Trigonal HfZrVSe6 from first principles

HfZrVSe6 was derived from Zr2TaSe6 (R-3; itself made from ZrSe2 by substitution) by replacing 50% of the Zr by Hf in an ordered pattern, then replacing Ta by V.

We optimised the atoms and lattice with plane-wave r2SCAN+D3(BJ) in VASP, keeping the symmetry. For comparison we relaxed it with rev-vdW-DF2 (VASP).

Computing times, on virtual CPUs of a shared Intel Xeon server
Method | k-points | One run
r2SCAN+D3(BJ) (VASP) | 6×6×6 | not given
rev-vdW-DF2 (VASP) | 6×6×6 | not given
PBEsol+DMFT (w2dynamics) | 6×6×6 | 10 min on 8 CPUs
One run is the wall time to compute the 9-atom cell from scratch, at fixed geometry with those k-points, plus any analysis of its bands, orbitals and charges, which differs between methods. DMFT's k-points and times are for primitive cells, which can have fewer atoms, and one run covers its bands and all the iterations of its loop.

r2SCAN+D3(BJ) tends to overstate a metal's moments. Optical values are for the mean permittivity over polarisations, from direct transitions, broadened by 0.1 eV or more, and lack excitons, local fields and phonons. They have a k-mesh of their own (8×8×8), which can leave them a few per cent off. Free electrons have Gaussian fillings of 0.2 eV here, and an assumed damping of 0.1 eV. In tests on known metals, the reflectance of orange or red light was typically 5 points off, but up to 30 in coloured ones such as copper and gold. Where d or f shells are partly filled, semilocal DFT can put their empty levels several eV too low, or make an insulator a metal, and the spectrum is then far off. In tests on known crystals, the index and extinction at 193 nm were typically 0.1 off, and at times 0.6. The density of states is a broadened average over interpolated bands, and can be 20% or more from the value at the Fermi level itself. The spins were started parallel, and another order may lie lower.

data_HfZrVSe6
_symmetry_space_group_name_H-M 'R3'
_symmetry_Int_Tables_number 146
_cell_length_a 6.331
_cell_length_b 6.331
_cell_length_c 18.232
_cell_angle_alpha 90
_cell_angle_beta 90
_cell_angle_gamma 120
loop_
_atom_site_label
_atom_site_fract_x
_atom_site_fract_y
_atom_site_fract_z
Se1 0.3306 0.3452 0.2519
Se2 0.0154 0.3446 0.0815
Hf1 0 0 0.167
Zr1 0 0 0.833
V1 0 0 0.5

Property | r2SCAN+D3(BJ) | rev-vdW-DF2
Formation energy (eV/atom) | −1.278 | −1.091
Spin moment per atom (μB) | 0.12 | 0.13
Volume per atom (Å³) | 23.44 | 23.15
Reflectance at 589 nm (%) | 36.1 | 34.8
Refractive index at 589 nm | 3.21 | 2.73
Extinction coefficient at 193 nm | 1.74 | 1.59
Density of states at E_F (states/eV per atom) | 0.36 | 0.53

It has no band gap in r2SCAN+D3(BJ), and the states at the Fermi level are mainly V d and Se p. Dynamical mean-field theory (PBEsol+DMFT in w2dynamics; U = 4.9 eV and J = 0.64 eV on V d; a static U of 3 eV on Se p) describes the paramagnet at 600 K. Such results depend on U and J, and some true Mott insulators stay metals. The paramagnet is a metal whose quasiparticles are damped, so its mass enhancement is rough. It has a mass enhancement of 2.1 and unscreened d moments of up to 1.3 μB.